Relaxed structures: RuCo6

Films of RuCo6 with (10-11) faces were cut to different thicknesses. Each has the bulk's composition, and bare surfaces. Indices refer to the conventional cell of the ordered crystal (R-3). On the cubic axes of the simpler crystal in which Co and Ru aren't told apart, (10-11) is of the type {531}. The in-plane lattice was held at the bulk's, and all atoms relaxed.

RuCo6 (R-3), spin-polarized, relaxed in PBEsol:
{"group": "R-3", "cell": {"a": 6.558, "c": 6.064}, "sites": [["Co", "18f", 0.0453, 0.8083, 0.1637], ["Ru", "3b", 0, 0, 0.5]]}

The (10-11) surface of RuCo6 (R-3), 4.1 Å film, spin-polarized, relaxed in r2SCAN:
7
Lattice="4.3807 0.0017 0 -0.7309 4.3193 0 0 0 16.5382" pbc="T T F"
Co 1.519 0.792 6.675
Co 0.037 2.853 7.107
Co 3.71 0.606 7.607
Ru 2.191 2.594 8.269
Co 1.403 0.263 8.931
Co -0.035 2.334 9.432
Co 3.594 0.078 9.863

The (10-11) surface of RuCo6 (R-3), 4.1 Å film, spin-polarized, relaxed in PBEsol:
7
Lattice="4.2921 -0.0002 0 -0.7179 4.2316 0 0 0 16.5382" pbc="T T F"
Co 1.396 0.886 6.635
Co 0.016 2.9 7.141
Co 3.598 0.629 7.655
Ru 2.146 2.541 8.269
Co 1.412 0.221 8.883
Co -0.016 2.181 9.397
Co 2.896 4.195 9.903

The (10-11) surface of RuCo6 (R-3), 8.3 Å film, spin-polarized, relaxed in r2SCAN:
14
Lattice="4.3807 0.0017 0 -0.7309 4.3193 0 0 0 20.6841" pbc="T T F"
Co 1.501 0.756 6.64
Co 0.004 2.834 7.037
Co 3.72 0.607 7.674
Ru 2.175 2.627 8.118
Co 1.445 0.245 8.899
Co -0.007 2.248 9.46
Co 2.924 4.219 10.072
Co 2.191 1.837 10.612
Co 0.741 3.807 11.224
Co 0.021 1.49 11.785
Ru 2.941 3.429 12.566
Co 2.127 1.13 13.01
Co 0.731 3.221 13.647
Co -0.035 0.979 14.044

The (10-11) surface of RuCo6 (R-3), 8.3 Å film, spin-polarized, relaxed in PBEsol:
14
Lattice="4.2921 -0.0002 0 -0.7179 4.2316 0 0 0 20.6841" pbc="T T F"
Co 1.404 0.833 6.633
Co 0.013 2.865 7.131
Co 3.604 0.612 7.692
Ru 2.155 2.558 8.165
Co 1.417 0.232 8.89
Co 0.007 2.171 9.462
Co 2.857 4.124 10.059
Co 2.153 1.807 10.625
Co 0.71 3.76 11.222
Co 0.019 1.467 11.794
Ru 2.854 3.373 12.519
Co 2.123 1.087 12.992
Co 0.705 3.066 13.554
Co 0.031 0.867 14.051

The (10-11) surface of RuCo6 (R-3), 12.4 Å film, spin-polarized, relaxed in r2SCAN:
21
Lattice="4.3807 0.0017 0 -0.7309 4.3193 0 0 0 24.8301" pbc="T T F"
Co 1.489 0.772 6.599
Co 0.009 2.849 7.012
Co 3.711 0.612 7.615
Ru 2.174 2.628 8.098
Co 1.435 0.254 8.857
Co -0.01 2.252 9.442
Co 2.916 4.248 9.987
Co 2.183 1.844 10.585
Co 0.738 3.843 11.181
Co 0.038 1.495 11.803
Ru 2.924 3.462 12.415
Co 2.161 1.108 13.027
Co 0.73 3.079 13.649
Co 0.015 0.759 14.245
Co 2.933 2.676 14.843
Co 2.208 0.351 15.388
Co 0.764 2.348 15.973
Ru -0.706 4.294 16.732
Co 2.869 1.992 17.215
Co 1.458 4.073 17.818
Co 0.709 1.831 18.232

The (10-11) surface of RuCo6 (R-3), 12.4 Å film, spin-polarized, relaxed in PBEsol:
21
Lattice="4.2921 -0.0002 0 -0.7179 4.2316 0 0 0 24.8301" pbc="T T F"
Co 1.403 0.832 6.632
Co 0.016 2.863 7.135
Co 3.601 0.61 7.685
Ru 2.155 2.552 8.161
Co 1.415 0.225 8.891
Co 0.004 2.175 9.483
Co 2.854 4.137 10.028
Co 2.145 1.806 10.612
Co 0.716 3.757 11.223
Co 0.026 1.456 11.825
Ru 2.864 3.39 12.415
Co 2.127 1.093 13.005
Co 0.719 3.023 13.607
Co 0.008 0.743 14.218
Co 2.873 2.643 14.802
Co 2.149 0.374 15.347
Co 0.738 2.324 15.939
Ru 3.572 4.228 16.669
Co 2.844 1.939 17.145
Co 1.419 3.918 17.695
Co 0.75 1.717 18.198
